Computed properties of TaNb5N3P3 (C2)

TaNb5N3P3 was modelled from TaNb5As3P3 (C2; itself made from NbP by substitution) by replacing As by N.

Method
PBEsol: plane-wave DFT (VASP), gave the structure
PET-OMat-S: machine-learned potential, relaxed for itself

Computing times, on virtual CPUs of a shared server
Method | k-points | One run
PBEsol (VASP) | 6×6×4 | 3.7 min on 2 CPUs
PET-OMat-S | n/a | under 1 s on 1 CPU
One run is the wall time to compute the 12-atom cell from scratch, at fixed geometry with those k-points, plus any analysis of its bands, orbitals and charges, which differs between methods.

The formation energy's elemental references include orthorhombic P.

Structure
{"space_group": "C2 (No. 5)", "abc_angstrom": [4.457, 10.807, 6.884], "angles": [90, 107.86, 90], "sites": [["P", "4c", 0.3257, 0.0025, 0.1609], ["P", "2a", 0, 0.7536, 0], ["N", "4c", 0.1674, 0.2488, 0.3427], ["N", "2b", 0, 0.9933, 0.5], ["Nb", "4c", 0.3158, 0.1676, 0.6461], ["Nb", "4c", 0.3371, 0.4142, 0.1939], ["Nb", "2a", 0, 0.1756, 0], ["Ta", "2b", 0, 0.4072, 0.5]]}

Ta has 4 N at 2.27 to 2.42 and 2 P at 2.45 Å.

Properties
Method | Formation energy (eV/atom) | Volume per atom (Å³) | Bulk modulus (GPa)
PBEsol | −0.969 | 13.15 | n/a
PET-OMat-S | −0.809 | 13.69 | 224

It has no band gap in PBEsol.

Stability
At 0 K, PET-OMat-S finds no imaginary vibration in a supercell of 48 atoms.